Relaxed structures: TiSi4TaC6

Biaxial strain was applied to TiSi4TaC6 in the (10-10) plane. Positive strain is tensile. Indices refer to the conventional cell of the ordered crystal (P3m1). The atoms and the rest of the lattice relaxed, so that the only stress is the imposed one.

TiSi4TaC6 (P3m1), relaxed in N12 (VASP):
{"group": "P3m1", "cell": {"a": 3.12, "c": 15.711}, "sites": [["C", "1a", 0, 0, 0.2068], ["C", "1a", 0, 0, 0.5438], ["C", "1b", "1/3", "2/3", 0.3882], ["C", "1b", "1/3", "2/3", 0.858], ["C", "1c", "2/3", "1/3", 0.0516], ["C", "1c", "2/3", "1/3", 0.7012], ["Si", "1a", 0, 0, 0.6639], ["Si", "1b", "1/3", "2/3", 0.5056], ["Si", "1c", "2/3", "1/3", 0.1731], ["Si", "1c", "2/3", "1/3", 0.8216], ["Ta", "1b", "1/3", "2/3", 0.9929], ["Ti", "1a", 0, 0, 0.3394]]}

TiSi4TaC6 (P3m1), relaxed in r2SCAN+SOC (our DFT code):
{"group": "P3m1", "cell": {"a": 3.159, "c": 15.876}, "sites": [["C", "1a", 0, 0, 0.2073], ["C", "1a", 0, 0, 0.5433], ["C", "1b", "1/3", "2/3", 0.3878], ["C", "1b", "1/3", "2/3", 0.8588], ["C", "1c", "2/3", "1/3", 0.0512], ["C", "1c", "2/3", "1/3", 0.701], ["Si", "1a", 0, 0, 0.6633], ["Si", "1b", "1/3", "2/3", 0.505], ["Si", "1c", "2/3", "1/3", 0.1728], ["Si", "1c", "2/3", "1/3", 0.8214], ["Ta", "1b", "1/3", "2/3", 0.9941], ["Ti", "1a", 0, 0, 0.3401]]}

TiSi4TaC6 (P3m1), -1.2% biaxial strain in the (10-10) plane, relaxed in r2SCAN (our DFT code):
{"group": "Cm", "cell": {"a": 5.507, "b": 3.122, "c": 15.684, "beta": 90.03}, "sites": [["C", "2a", 0.1669, 0.5, 0.2993], ["C", "2a", 0.1699, 0.5, 0.9484], ["C", "2a", 0.329, 0, 0.6128], ["C", "2a", 0.3355, 0, 0.1415], ["C", "2a", 0.4978, 0.5, 0.4571], ["C", "2a", 0.4996, 0.5, 0.7924], ["Si", "2a", 0.1675, 0.5, 0.8267], ["Si", "2a", 0.1677, 0.5, 0.1785], ["Si", "2a", 0.33, 0, 0.4952], ["Si", "2a", 0.499, 0.5, 0.3367], ["Ta", "2a", 0.3387, 0, 0.0055], ["Ti", "2a", 0.4983, 0.5, 0.6598]]}

TiSi4TaC6 (P3m1), -1.2% biaxial strain in the (10-10) plane, relaxed in PBEsol (our DFT code):
{"group": "Cm", "cell": {"a": 5.497, "b": 3.115, "c": 15.65, "beta": 90.04}, "sites": [["C", "2a", 0.1667, 0.5, 0.2992], ["C", "2a", 0.1711, 0.5, 0.9485], ["C", "2a", 0.3286, 0, 0.6133], ["C", "2a", 0.3356, 0, 0.1412], ["C", "2a", 0.4975, 0.5, 0.4574], ["C", "2a", 0.4994, 0.5, 0.7924], ["Si", "2a", 0.1676, 0.5, 0.1781], ["Si", "2a", 0.1677, 0.5, 0.8261], ["Si", "2a", 0.3295, 0, 0.4954], ["Si", "2a", 0.4986, 0.5, 0.3365], ["Ta", "2a", 0.3398, 0, 0.0058], ["Ti", "2a", 0.4981, 0.5, 0.66]]}

TiSi4TaC6 (P3m1), -1.2% biaxial strain in the (10-10) plane, relaxed in N12 (VASP):
{"group": "Cm", "cell": {"a": 5.441, "b": 3.083, "c": 15.523, "beta": 90.06}, "sites": [["C", "2a", 0.1666, 0.5, 0.2991], ["C", "2a", 0.1712, 0.5, 0.948], ["C", "2a", 0.3287, 0, 0.6124], ["C", "2a", 0.3352, 0, 0.1422], ["C", "2a", 0.4976, 0.5, 0.4567], ["C", "2a", 0.4994, 0.5, 0.7929], ["Si", "2a", 0.1672, 0.5, 0.1782], ["Si", "2a", 0.1677, 0.5, 0.8263], ["Si", "2a", 0.3296, 0, 0.4946], ["Si", "2a", 0.4985, 0.5, 0.3361], ["Ta", "2a", 0.3399, 0, 0.0068], ["Ti", "2a", 0.4983, 0.5, 0.6604]]}

TiSi4TaC6 (P3m1), -1.2% biaxial strain in the (10-10) plane, relaxed in r2SCAN+SOC (our DFT code):
{"group": "Cm", "cell": {"a": 5.505, "b": 3.121, "c": 15.685, "beta": 90.02}, "sites": [["C", "2a", 0.1671, 0.5, 0.2993], ["C", "2a", 0.1695, 0.5, 0.9484], ["C", "2a", 0.329, 0, 0.6127], ["C", "2a", 0.3359, 0, 0.1414], ["C", "2a", 0.4979, 0.5, 0.4571], ["C", "2a", 0.4993, 0.5, 0.7925], ["Si", "2a", 0.1672, 0.5, 0.8267], ["Si", "2a", 0.1681, 0.5, 0.1785], ["Si", "2a", 0.3301, 0, 0.4952], ["Si", "2a", 0.4991, 0.5, 0.3367], ["Ta", "2a", 0.3384, 0, 0.0056], ["Ti", "2a", 0.4983, 0.5, 0.6598]]}

TiSi4TaC6 (P3m1), +1.2% biaxial strain in the (10-10) plane, relaxed in r2SCAN (our DFT code):
{"group": "Cm", "cell": {"a": 5.441, "b": 3.198, "c": 16.065, "beta": 90.03}, "sites": [["C", "2a", 0.1628, 0.5, 0.6117], ["C", "2a", 0.1686, 0.5, 0.1411], ["C", "2a", 0.3336, 0, 0.2988], ["C", "2a", 0.3362, 0, 0.9492], ["C", "2a", 0.4981, 0.5, 0.4563], ["C", "2a", 0.4994, 0.5, 0.7929], ["Si", "2a", 0.1637, 0.5, 0.4948], ["Si", "2a", 0.3339, 0, 0.8277], ["Si", "2a", 0.3343, 0, 0.1787], ["Si", "2a", 0.4991, 0.5, 0.3366], ["Ta", "2a", 0.1717, 0.5, 0.006], ["Ti", "2a", 0.4986, 0.5, 0.66]]}

TiSi4TaC6 (P3m1), +1.2% biaxial strain in the (10-10) plane, relaxed in PBEsol (our DFT code):
{"group": "Cm", "cell": {"a": 5.425, "b": 3.19, "c": 16.03, "beta": 90.07}, "sites": [["C", "2a", 0.0006, 0, 0.2072], ["C", "2a", 0.0022, 0, 0.5436], ["C", "2a", 0.1627, 0.5, 0.0506], ["C", "2a", 0.1667, 0.5, 0.7014], ["C", "2a", 0.3317, 0, 0.8593], ["C", "2a", 0.3374, 0, 0.3879], ["Si", "2a", 0.0013, 0, 0.6635], ["Si", "2a", 0.1658, 0.5, 0.1728], ["Si", "2a", 0.1662, 0.5, 0.8216], ["Si", "2a", 0.3367, 0, 0.505], ["Ta", "2a", 0.3273, 0, 0.9937], ["Ti", "2a", 0.0014, 0, 0.3397]]}

TiSi4TaC6 (P3m1), +1.2% biaxial strain in the (10-10) plane, relaxed in N12 (VASP):
{"group": "Cm", "cell": {"a": 5.37, "b": 3.158, "c": 15.9, "beta": 90.1}, "sites": [["C", "2a", 0.1628, 0.5, 0.6112], ["C", "2a", 0.1679, 0.5, 0.1417], ["C", "2a", 0.333, 0, 0.2986], ["C", "2a", 0.3375, 0, 0.9488], ["C", "2a", 0.4978, 0.5, 0.4558], ["C", "2a", 0.4995, 0.5, 0.7934], ["Si", "2a", 0.1634, 0.5, 0.4942], ["Si", "2a", 0.3334, 0, 0.1785], ["Si", "2a", 0.3344, 0, 0.8274], ["Si", "2a", 0.4985, 0.5, 0.3361], ["Ta", "2a", 0.1728, 0.5, 0.0074], ["Ti", "2a", 0.499, 0.5, 0.6607]]}

TiSi4TaC6 (P3m1), +1.2% biaxial strain in the (10-10) plane, relaxed in r2SCAN+SOC (our DFT code):
{"group": "Cm", "cell": {"a": 5.44, "b": 3.197, "c": 16.066, "beta": 90.03}, "sites": [["C", "2a", 0.0007, 0, 0.2071], ["C", "2a", 0.0019, 0, 0.5437], ["C", "2a", 0.1641, 0.5, 0.0508], ["C", "2a", 0.1664, 0.5, 0.7012], ["C", "2a", 0.3312, 0, 0.859], ["C", "2a", 0.3371, 0, 0.3883], ["Si", "2a", 0.0008, 0, 0.6634], ["Si", "2a", 0.1655, 0.5, 0.8213], ["Si", "2a", 0.1662, 0.5, 0.1723], ["Si", "2a", 0.3362, 0, 0.5052], ["Ta", "2a", 0.3286, 0, 0.9939], ["Ti", "2a", 0.0014, 0, 0.34]]}

TiSi4TaC6 (P3m1), +2.4% biaxial strain in the (10-10) plane, relaxed in r2SCAN (our DFT code):
{"group": "Cm", "cell": {"a": 5.412, "b": 3.236, "c": 16.256, "beta": 90.09}, "sites": [["C", "2a", 0.0015, 0, 0.2068], ["C", "2a", 0.0036, 0, 0.5441], ["C", "2a", 0.1615, 0.5, 0.0502], ["C", "2a", 0.1662, 0.5, 0.7014], ["C", "2a", 0.3296, 0, 0.8591], ["C", "2a", 0.3404, 0, 0.3888], ["Si", "2a", 0.0016, 0, 0.6634], ["Si", "2a", 0.1648, 0.5, 0.8212], ["Si", "2a", 0.1658, 0.5, 0.1719], ["Si", "2a", 0.3388, 0, 0.5055], ["Ta", "2a", 0.3239, 0, 0.9937], ["Ti", "2a", 0.0023, 0, 0.3401]]}

TiSi4TaC6 (P3m1), +2.4% biaxial strain in the (10-10) plane, relaxed in PBEsol (our DFT code):
{"group": "Cm", "cell": {"a": 5.393, "b": 3.228, "c": 16.22, "beta": 90.16}, "sites": [["C", "2a", 0.0019, 0, 0.2069], ["C", "2a", 0.0039, 0, 0.544], ["C", "2a", 0.1597, 0.5, 0.0501], ["C", "2a", 0.1666, 0.5, 0.7016], ["C", "2a", 0.3299, 0, 0.8595], ["C", "2a", 0.3406, 0, 0.3884], ["Si", "2a", 0.0024, 0, 0.6635], ["Si", "2a", 0.1656, 0.5, 0.8215], ["Si", "2a", 0.1656, 0.5, 0.1724], ["Si", "2a", 0.3394, 0, 0.5053], ["Ta", "2a", 0.3222, 0, 0.9934], ["Ti", "2a", 0.0021, 0, 0.3397]]}

TiSi4TaC6 (P3m1), +2.4% biaxial strain in the (10-10) plane, relaxed in N12 (VASP):
{"group": "Cm", "cell": {"a": 5.338, "b": 3.195, "c": 16.088, "beta": 90.22}, "sites": [["C", "2a", 0.1596, 0.5, 0.6107], ["C", "2a", 0.1689, 0.5, 0.1416], ["C", "2a", 0.3327, 0, 0.2984], ["C", "2a", 0.3412, 0, 0.9493], ["C", "2a", 0.496, 0.5, 0.4554], ["C", "2a", 0.4985, 0.5, 0.7938], ["Si", "2a", 0.1606, 0.5, 0.494], ["Si", "2a", 0.3333, 0, 0.1787], ["Si", "2a", 0.335, 0, 0.8278], ["Si", "2a", 0.497, 0.5, 0.3361], ["Ta", "2a", 0.1786, 0.5, 0.0076], ["Ti", "2a", 0.4984, 0.5, 0.6606]]}

TiSi4TaC6 (P3m1), +2.4% biaxial strain in the (10-10) plane, relaxed in r2SCAN+SOC (our DFT code):
{"group": "Cm", "cell": {"a": 5.41, "b": 3.235, "c": 16.257, "beta": 90.08}, "sites": [["C", "2a", 0.1597, 0.5, 0.6112], ["C", "2a", 0.1707, 0.5, 0.1409], ["C", "2a", 0.3339, 0, 0.2986], ["C", "2a", 0.3381, 0, 0.9498], ["C", "2a", 0.4966, 0.5, 0.4559], ["C", "2a", 0.4983, 0.5, 0.7932], ["Si", "2a", 0.1614, 0.5, 0.4945], ["Si", "2a", 0.3339, 0, 0.8281], ["Si", "2a", 0.3354, 0, 0.1789], ["Si", "2a", 0.4985, 0.5, 0.3366], ["Ta", "2a", 0.1757, 0.5, 0.0064], ["Ti", "2a", 0.4977, 0.5, 0.6599]]}

TiSi4TaC6 (P3m1), +2.4% biaxial strain in the (10-10) plane, other dimensions held, relaxed in r2SCAN (our DFT code):
{"group": "Cm", "cell": {"a": 5.473, "b": 3.236, "c": 16.256, "beta": 90.0}, "sites": [["C", "2a", 0.1619, 0.5, 0.3885], ["C", "2a", 0.1695, 0.5, 0.8593], ["C", "2a", 0.3339, 0, 0.7014], ["C", "2a", 0.3363, 0, 0.0498], ["C", "2a", 0.4977, 0.5, 0.544], ["C", "2a", 0.4991, 0.5, 0.2067], ["Si", "2a", 0.1632, 0.5, 0.5053], ["Si", "2a", 0.3337, 0, 0.172], ["Si", "2a", 0.335, 0, 0.8213], ["Si", "2a", 0.4992, 0.5, 0.6635], ["Ta", "2a", 0.1724, 0.5, 0.994], ["Ti", "2a", 0.4982, 0.5, 0.3404]]}

TiSi4TaC6 (P3m1), +2.4% biaxial strain in the (10-10) plane, other dimensions held, relaxed in PBEsol (our DFT code):
{"group": "Cm", "cell": {"a": 5.46, "b": 3.228, "c": 16.22, "beta": 90.0}, "sites": [["C", "2a", 0.1615, 0.5, 0.3881], ["C", "2a", 0.1694, 0.5, 0.8597], ["C", "2a", 0.3336, 0, 0.7016], ["C", "2a", 0.3376, 0, 0.0496], ["C", "2a", 0.4972, 0.5, 0.5438], ["C", "2a", 0.4993, 0.5, 0.2068], ["Si", "2a", 0.1625, 0.5, 0.5051], ["Si", "2a", 0.3343, 0, 0.1724], ["Si", "2a", 0.3346, 0, 0.8217], ["Si", "2a", 0.4986, 0.5, 0.6636], ["Ta", "2a", 0.1736, 0.5, 0.9937], ["Ti", "2a", 0.498, 0.5, 0.34]]}

TiSi4TaC6 (P3m1), +2.4% biaxial strain in the (10-10) plane, other dimensions held, relaxed in N12 (VASP):
{"group": "Cm", "cell": {"a": 5.405, "b": 3.195, "c": 16.088, "beta": 90.0}, "sites": [["C", "2a", 0.1617, 0.5, 0.389], ["C", "2a", 0.1692, 0.5, 0.8586], ["C", "2a", 0.3335, 0, 0.7016], ["C", "2a", 0.3376, 0, 0.0503], ["C", "2a", 0.4973, 0.5, 0.5445], ["C", "2a", 0.4993, 0.5, 0.2062], ["Si", "2a", 0.1626, 0.5, 0.5059], ["Si", "2a", 0.3343, 0, 0.1722], ["Si", "2a", 0.3343, 0, 0.8215], ["Si", "2a", 0.4986, 0.5, 0.6639], ["Ta", "2a", 0.1736, 0.5, 0.9927], ["Ti", "2a", 0.4982, 0.5, 0.3397]]}

TiSi4TaC6 (P3m1), +2.4% biaxial strain in the (10-10) plane, other dimensions held, relaxed in r2SCAN+SOC (our DFT code):
{"group": "Cm", "cell": {"a": 5.472, "b": 3.235, "c": 16.257, "beta": 90.0}, "sites": [["C", "2a", 0.1619, 0.5, 0.3886], ["C", "2a", 0.1696, 0.5, 0.8593], ["C", "2a", 0.3338, 0, 0.7014], ["C", "2a", 0.3363, 0, 0.0499], ["C", "2a", 0.4977, 0.5, 0.544], ["C", "2a", 0.499, 0.5, 0.2067], ["Si", "2a", 0.1631, 0.5, 0.5053], ["Si", "2a", 0.3337, 0, 0.172], ["Si", "2a", 0.335, 0, 0.8213], ["Si", "2a", 0.4992, 0.5, 0.6635], ["Ta", "2a", 0.1724, 0.5, 0.994], ["Ti", "2a", 0.4982, 0.5, 0.3403]]}
